Relaxed structures: Ge3Si

One point defect at a time was put into Ge3Si: Si-on-Ge antisite (site 1 of 3); Ge interstitial. The perfect cell has 32 atoms. Its lattice was held, and the atoms relaxed.

Ge3Si (P-1), relaxed in LDA:
{"group": "P-1", "cell": {"a": 3.933, "b": 6.806, "c": 6.809, "alpha": 99.63, "beta": 106.79, "gamma": 90.0}, "sites": [["Ge", "2i", 0.0299, 0.3421, 0.0602], ["Ge", "2i", 0.2195, 0.402, 0.4387], ["Ge", "2i", 0.4655, 0.1537, 0.9308], ["Si", "2i", 0.2796, 0.089, 0.5593]]}

A neutral Si-on-Ge antisite (site 1 of 3) in Ge3Si (P-1), 32-atom cell, relaxed in LDA:
32
Lattice="-5.6667 -1.9664 6.4189 1.1392 5.8993 6.4186 -7.9451 1.9664 -6.4183" pbc="T T T"
Si -7.914 1.966 -2.825
Ge -7.935 1.97 -0.439
Ge -4.54 3.931 -0.388
Ge -7.931 5.904 -0.447
Ge -9.061 -0.005 0.387
Ge -2.27 -0.001 0.39
Ge -5.68 1.963 0.444
Ge -9.071 3.941 0.388
Ge -5.68 5.9 0.444
Ge -9.046 -0.003 2.819
Ge -2.237 0.002 2.821
Si -12.506 1.966 2.829
Si -5.697 1.967 2.829
Ge -9.036 3.934 2.819
Ge -2.237 3.929 2.813
Si -5.697 5.899 2.829
Si -6.774 -0.004 3.581
Ge -10.237 1.969 3.601
Ge -3.433 1.97 3.613
Si -6.768 3.934 3.598
Si 0.031 3.937 3.583
Ge -10.241 5.9 3.595
Ge -3.432 5.894 3.61
Ge -6.794 -0.008 5.969
Ge -3.425 1.995 6.049
Ge -6.756 3.933 5.988
Ge -10.21 5.899 6.027
Ge -3.427 5.869 6.046
Ge -7.916 1.969 6.801
Ge -4.542 0.003 6.862
Si -4.542 3.933 6.861
Si -4.559 3.932 9.211

A neutral Ge interstitial in Ge3Si (P-1), 32-atom cell, relaxed in LDA:
33
Lattice="-5.6667 -1.9664 6.4189 1.1392 5.8993 6.4186 -7.9451 1.9664 -6.4183" pbc="T T T"
Si -7.744 1.96 -2.797
Ge -7.928 5.879 -0.452
Ge -7.931 1.977 -0.441
Ge -4.537 3.952 -0.395
Ge -9.07 0.025 0.379
Ge -2.23 -0.006 0.361
Ge -9.062 3.936 0.383
Ge -5.685 5.901 0.427
Ge -5.694 2.012 0.455
Ge -4.565 -0.016 2.182
Ge -9.044 0.021 2.793
Si -12.459 1.946 2.813
Ge -9.055 3.936 2.798
Ge -2.228 3.899 2.767
Si -5.66 5.909 2.794
Ge -2.061 -0.004 2.853
Si -5.805 2.09 2.897
Ge -3.402 5.885 3.492
Si -6.794 0.001 3.594
Ge -10.224 1.978 3.608
Ge -3.45 1.989 3.639
Si -0.003 3.799 3.601
Si -6.821 4.063 3.603
Ge -10.263 5.87 3.636
Ge -3.418 5.899 5.934
Ge -6.778 0.009 5.963
Ge -6.828 3.958 5.97
Ge -3.401 1.947 6.058
Ge -10.219 5.909 6.055
Ge -7.921 1.965 6.769
Ge -4.548 -0.007 6.864
Ge -4.581 3.901 6.851
Si -4.687 3.807 9.291
